CsHgInI6 (P312)

CsHgInI6 was built from CsHgInCl6 (P312) by replacing Cl by I.

How was it computed?
Our DFT code relaxed the cell in r2SCAN, with our DFT code's soft PAW datasets, plane waves to 500 eV, Gaussian smearing of 0.02 eV. That geometry also served for the hybrid HSE06 (our DFT code). A copy was also relaxed with PBEsol (our DFT code).

Computing times, on virtual CPUs of a shared AMD EPYC server
Method | k-points | One run
r2SCAN (our DFT code) | 4×4×3 | 82 s on 1 CPU
PBEsol (our DFT code) | 4×4×3 | 46 s on 1 CPU
r2SCAN+D4 (our DFT code) | 4×4×3 | 59 s on 1 CPU
MS-B86bl (VASP) | 4×4×3 | not given
HSE12 (VASP) | 2×2×2 | not given
HSE06 (our DFT code) | 2×2×2 | 68 s on 1 CPU
One run is the wall time to compute the 9-atom cell from scratch, at fixed geometry with those k-points, plus any analysis of its bands, orbitals and charges, which differs between methods.

A machine-learned potential finds that this structure, once disturbed, distorts and gains at least 55 meV per atom. Spin-orbit coupling is left out of the properties listed below, though the crystal holds Hg and I. The formation energy's elemental references include the I2 molecule.

Where are the atoms?
The crystal is trigonal (P312). Its primitive cell in POSCAR format:
CsHgInI6
1.0
7.6467 0 0
-3.8233 6.6222 0
0 0 8.8495
I In Cs Hg
6 1 1 1
Direct
0.3663 0.0095 0.6934
0.9905 0.3568 0.6934
0.6432 0.6337 0.6934
0.9905 0.6337 0.3066
0.6432 0.0095 0.3066
0.3663 0.3568 0.3066
0.6667 0.3333 0.5
0 0 0
0.3333 0.6667 0.5

What does the calculation predict?
Property | r2SCAN | HSE06 | PBEsol
Band gap (eV) | 2.08 | 2.56 | 1.70
Formation energy (eV/atom) | −0.921 | n/a | −0.832
Volume per atom (Å³) | 49.79 | n/a | 47.65
Bulk modulus (GPa) | n/a | n/a | 11
Harmonic-mean electron mass (m_e) | n/a | n/a | 0.452

In r2SCAN the gap is nearly direct; the valence edge is mainly I p; the conduction edge is mainly I p and In s. MS-B86bl in the program VASP disagrees on the harmonic-mean electron mass, giving 0.623 m_e.

What is known of its stability?
At 0 K, r2SCAN finds a vibration that is very soft or unstable, though local-orbital LDA in the program CP2K finds no imaginary vibration at the zone centre.